Computed properties of La5ScO9 (P3m1)

La5ScO9 was built from La5YO9 (P3m1; itself made from La2O3 by substitution) by replacing Y by Sc.

PBE: plane-wave DFT (VASP), gave the structure
SevenNet-l3i5: machine-learned potential, relaxed for itself

Computing times, on virtual CPUs of a shared server
Method | k-points | One run
PBE (VASP) | 8×8×2 | 3.6 min on 8 CPUs
SevenNet-l3i5 | n/a | 1.6 s on 1 CPU
One run is the wall time to compute the 15-atom cell from scratch, at fixed geometry with those k-points, plus any analysis of its bands, orbitals and charges, which differs between methods.

A machine-learned potential finds that this structure, once disturbed, distorts and gains at least 38 meV per atom.

Property | Method and value
Band gap (eV) | PBE gives 3.26
Formation energy (eV/atom) | PBE gives −3.386, SevenNet-l3i5 gives −3.376
Volume per atom (Å³) | PBE gives 15.75, SevenNet-l3i5 gives 15.76
Harmonic-mean electron mass (m_e) | PBE gives 1.856

In PBE the gap is indirect; the valence edge is mainly O p; the conduction edge is mainly Sc d.

At 0 K, SevenNet-l3i5 finds it unstable, with imaginary vibration at the zone centre (down to 78i cm⁻¹).

The crystal is trigonal (P3m1). Its primitive cell in extended XYZ format, in Å:
15
Lattice="0 -3.3581 1.9388 0 3.3581 1.9388 -18.1471 0 0" pbc="T T T"
O -15.689 0 0
O -14.014 1.119 1.939
O -17.884 -1.119 1.939
O -10.161 0 0
O -8.335 1.119 1.939
O -12.304 -1.119 1.939
O -3.848 0 0
O -2.03 1.119 1.939
O -6.049 -1.119 1.939
Sc -13.675 0 0
La -16.461 1.119 1.939
La -7.739 0 0
La -10.934 1.119 1.939
La -1.432 0 0
La -4.622 1.119 1.939

La has 7 O at 2.32 to 2.81 Å; Sc has 7 O at 2.01 to 2.63 Å.